Nb2Ru (P-3m1)

The starting structure is a calculated one from the Open Quantum Materials Database.

Method
Our DFT code relaxed the cell in r2SCAN, with our DFT code's soft PAW datasets, plane waves to 500 eV, Gaussian smearing of 0.1 eV. That geometry also served for the hybrid HSE06 (our DFT code). A copy was also relaxed with PBEsol (our DFT code) and the machine-learned potential PET-OMat-S.

Computing times, on virtual CPUs of a shared AMD EPYC server
Method | k-points | One run
r2SCAN (our DFT code) | 9×9×7 | 30 s on 1 CPU
r2SCAN (VASP) | 9×9×7 | not given
PBEsol (our DFT code) | 9×9×7 | 19 s on 1 CPU
MS1 (VASP) | 9×9×7 | not given
r2SCAN+SOC (our DFT code) | 9×9×7 | 85 s on 1 CPU
HSE06 (our DFT code) | 9×9×7 | 40 s on 8 CPUs
PET-OMat-S | n/a | under 1 s on 1 CPU
One run is the wall time to compute the 6-atom cell from scratch, at fixed geometry with those k-points, plus any analysis of its bands, orbitals and charges, which differs between methods.

HSE06 tends to make a metal's bands too wide and its moments too large, so a GGA is often nearer to measurement. The density of states is a broadened average over interpolated bands, and can be 20% or more from the value at the Fermi level itself.

Structure
{"space_group": "P-3m1 (No. 164)", "abc_angstrom": [4.527, 4.527, 5.531], "angles": [90, 90, 120], "sites": [["Nb", "1a", 0, 0, 0], ["Nb", "1b", 0, 0, 0.5], ["Nb", "2d", 0.3333, 0.6667, 0.1677], ["Ru", "2d", 0.6667, 0.3333, 0.3369]]}

Properties
Property | r2SCAN | HSE06 | PBEsol | PET-OMat-S
Formation energy (eV/atom) | −0.279 | n/a | −0.228 | −0.205
Volume per atom (Å³) | 16.36 | n/a | 16.00 | 16.70
Bulk modulus (GPa) | n/a | n/a | 236 | 211
Density of states at E_F (states/eV per atom) | 0.43 | 0.32 | 0.49 | n/a
Shear modulus (GPa) | n/a | n/a | 97 | 83
Debye temperature from elasticity (K) | n/a | n/a | 414 | 386
Highest phonon at Γ (cm⁻¹) | n/a | n/a | 249 | 235

It has no band gap in r2SCAN, and the states at the Fermi level are mainly Nb d and Ru d. It has none in HSE06 either.

Stability
At 0 K, PBEsol finds no imaginary vibration at the zone centre.